Relaxed structures: YSc2N3

In YSc2N3, one Y atom in 4 was replaced by Mg, Ti or Pb. All runs used one cell of 24 atoms, in which the atoms and the lattice relaxed.

Mg substituting for Y in YSc2N3 (Pmmm), 1 in 4, relaxed in PBEsol (Quantum ESPRESSO):
24
Lattice="-3.2275 4.5786 0 -3.2275 -4.5786 0 3.2275 0 9.7032" pbc="T T T"
Y -1.614 -2.289 1.638
N -4.841 -0.003 1.646
N -1.614 0.003 1.646
Y -1.614 2.289 1.606
N -3.231 -2.289 3.345
Sc -3.227 0 3.295
Sc 0 0 3.295
N -3.224 2.289 3.345
Sc -1.614 -2.289 4.908
N -1.614 -0.005 4.862
N 1.614 0.005 4.862
Sc -1.614 2.289 4.868
N -0.007 -2.289 6.366
N 0.007 2.289 6.366
Sc -3.227 0 6.456
Sc 0 0 6.456
Y -1.614 2.289 8.036
Mg -1.614 -2.289 8.055
N -1.614 -0.025 8.067
N 1.614 0.025 8.067
Sc -3.227 0 9.646
Sc 0 0 9.646
N -0.003 -2.289 9.685
N 0.003 2.289 9.685

Ti substituting for Y in YSc2N3 (Pmmm), 1 in 4, relaxed in PBEsol (Quantum ESPRESSO):
24
Lattice="-3.2095 4.552 0 -3.2095 -4.552 0 3.2095 0 9.6373" pbc="T T T"
Y -1.605 -2.276 1.628
N -4.814 0.009 1.594
N -1.605 -0.009 1.594
Y -1.605 2.276 1.622
N -3.209 -2.276 3.327
Sc -3.209 0 3.274
Sc 0 0 3.274
N -3.21 2.276 3.327
N -1.605 0.016 4.841
Sc -1.605 2.276 4.829
N -1.605 4.536 4.841
Sc -1.605 -2.276 4.863
N -0.091 -2.276 6.435
Sc -3.209 0 6.407
Sc 0 0 6.407
N 0.091 2.276 6.435
Ti -1.605 -2.276 8.005
N -1.605 -0.114 8.009
N 1.605 0.114 8.009
Y -1.605 2.276 7.979
N -0.092 -2.276 9.512
N 0.092 2.276 9.512
Sc -3.209 0 9.6
Sc 0 0 9.6

Pb substituting for Y in YSc2N3 (Pmmm), 1 in 4, relaxed in PBEsol (Quantum ESPRESSO):
24
Lattice="-3.2466 4.5993 0 -3.2466 -4.5993 0 3.2466 0 9.7959" pbc="T T T"
N -3.232 -2.3 0.004
Sc -3.247 0 0.039
Sc 0 0 0.039
N -3.261 2.3 0.004
N -4.87 -0.002 1.62
N -1.623 0.002 1.62
Y -1.623 -2.3 1.689
Y -1.623 2.3 1.693
Sc -3.247 0 3.326
Sc 0 0 3.326
N -3.247 -2.3 3.377
N -3.247 2.3 3.377
Sc -1.623 -2.3 4.891
N -1.623 -0.001 4.906
N 1.623 0.001 4.906
Sc -1.623 2.3 4.885
N 0.004 -2.3 6.414
Sc -3.247 0 6.448
Sc 0 0 6.448
N -0.004 2.3 6.414
Pb -1.623 -2.3 8.139
N -1.623 0.002 8.137
N 1.623 -0.002 8.137
Y -1.623 2.3 8.117
